Relaxed structures: SrThBr6

Sheets with different numbers of (001) layers were taken from layered SrThBr6, stacked as in the bulk. Each sheet stands free in vacuum, and its atoms and in-plane lattice relaxed.

SrThBr6 (Pmma), relaxed in r2SCAN+D3(BJ):
{"group": "Pmma", "cell": {"a": 9.228, "b": 4.388, "c": 11.847}, "sites": [["Br", "2e", 0.25, 0, 0.4066], ["Br", "2f", 0.25, 0.5, 0.9509], ["Br", "4i", 0.0676, 0, 0.136], ["Br", "4j", 0.049, 0.5, 0.6527], ["Sr", "2e", 0.25, 0, 0.7633], ["Th", "2f", 0.25, 0.5, 0.2342]]}

SrThBr6 (Pmma), relaxed in rVV10:
{"group": "Pmma", "cell": {"a": 9.294, "b": 4.427, "c": 11.819}, "sites": [["Br", "2e", 0.25, 0, 0.4117], ["Br", "2f", 0.25, 0.5, 0.9506], ["Br", "4i", 0.0664, 0, 0.136], ["Br", "4j", 0.0499, 0.5, 0.6493], ["Sr", "2e", 0.25, 0, 0.7606], ["Th", "2f", 0.25, 0.5, 0.2357]]}

A sheet of SrThBr6 (Pmma), 1 layer, relaxed in r2SCAN+D3(BJ):
16
Lattice="4.3614 0 0 0 9.2487 0 0 0 22.7311" pbc="T T F"
Br 0 2.312 6.541
Br 2.181 5.076 7.191
Br 2.181 8.797 7.191
Th 2.181 2.312 8.563
Sr 0 6.937 8.55
Br 0 0.624 9.744
Br 0 4 9.744
Br 2.181 6.937 10.762
Br 2.181 2.312 11.969
Br 0 5.248 12.987
Br 0 8.625 12.987
Sr 0 2.312 14.181
Th 2.181 6.937 14.168
Br 2.181 0.452 15.54
Br 2.181 4.172 15.54
Br 0 6.937 16.19

A sheet of SrThBr6 (Pmma), 1 layer, relaxed in rVV10:
16
Lattice="4.3902 0 0 0 9.3058 0 0 0 22.7311" pbc="T T F"
Br 0 2.326 6.495
Br 2.195 5.115 7.145
Br 2.195 8.844 7.145
Th 2.195 2.326 8.546
Sr 0 6.979 8.519
Br 0 0.614 9.748
Br 0 4.039 9.748
Br 2.195 6.979 10.754
Br 2.195 2.326 11.977
Br 0 5.267 12.983
Br 0 8.692 12.983
Sr 0 2.326 14.212
Th 2.195 6.979 14.185
Br 2.195 0.462 15.586
Br 2.195 4.191 15.586
Br 0 6.979 16.236

A sheet of SrThBr6 (Pmma), 2 layers, relaxed in r2SCAN+D3(BJ):
32
Lattice="4.3715 0 0 0 9.2402 0 0 0 34.5504" pbc="T T F"
Br 0 2.31 6.508
Br 2.186 5.072 7.154
Br 2.186 8.788 7.154
Th 2.186 2.31 8.528
Sr 0 6.93 8.51
Br 0 0.621 9.704
Br 0 3.999 9.704
Br 2.186 6.93 10.724
Br 2.186 2.31 11.916
Br 0 5.249 12.944
Br 0 8.611 12.944
Sr 0 2.31 14.133
Th 2.186 6.93 14.119
Br 2.186 0.453 15.457
Br 2.186 4.168 15.457
Br 0 6.93 16.162
Br 0 2.31 18.389
Br 2.186 5.073 19.093
Br 2.186 8.788 19.093
Th 2.186 2.31 20.431
Sr 0 6.93 20.417
Br 0 0.629 21.607
Br 0 3.991 21.607
Br 2.186 6.93 22.634
Br 2.186 2.31 23.827
Br 0 5.241 24.846
Br 0 8.619 24.846
Sr 0 2.31 26.04
Th 2.186 6.93 26.022
Br 2.186 0.452 27.396
Br 2.186 4.168 27.396
Br 0 6.93 28.042

A sheet of SrThBr6 (Pmma), 2 layers, relaxed in rVV10:
32
Lattice="4.4103 0 0 0 9.2999 0 0 0 34.5504" pbc="T T F"
Br 0 2.325 6.515
Br 2.205 5.112 7.159
Br 2.205 8.838 7.159
Sr 0 6.975 8.521
Th 2.205 2.325 8.562
Br 0 0.61 9.751
Br 0 4.04 9.751
Br 2.205 6.975 10.76
Br 2.205 2.325 11.948
Br 0 5.27 12.969
Br 0 8.68 12.969
Sr 0 2.325 14.19
Th 2.205 6.975 14.157
Br 2.205 0.464 15.512
Br 2.205 4.186 15.512
Br 0 6.975 16.238
Br 0 2.325 18.312
Br 2.205 5.114 19.038
Br 2.205 8.836 19.038
Th 2.205 2.325 20.393
Sr 0 6.975 20.36
Br 0 0.62 21.581
Br 0 4.03 21.581
Br 2.205 6.975 22.602
Br 2.205 2.325 23.79
Br 0 5.259 24.799
Br 0 8.69 24.799
Sr 0 2.325 26.029
Th 2.205 6.975 25.988
Br 2.205 0.462 27.392
Br 2.205 4.188 27.392
Br 0 6.975 28.035
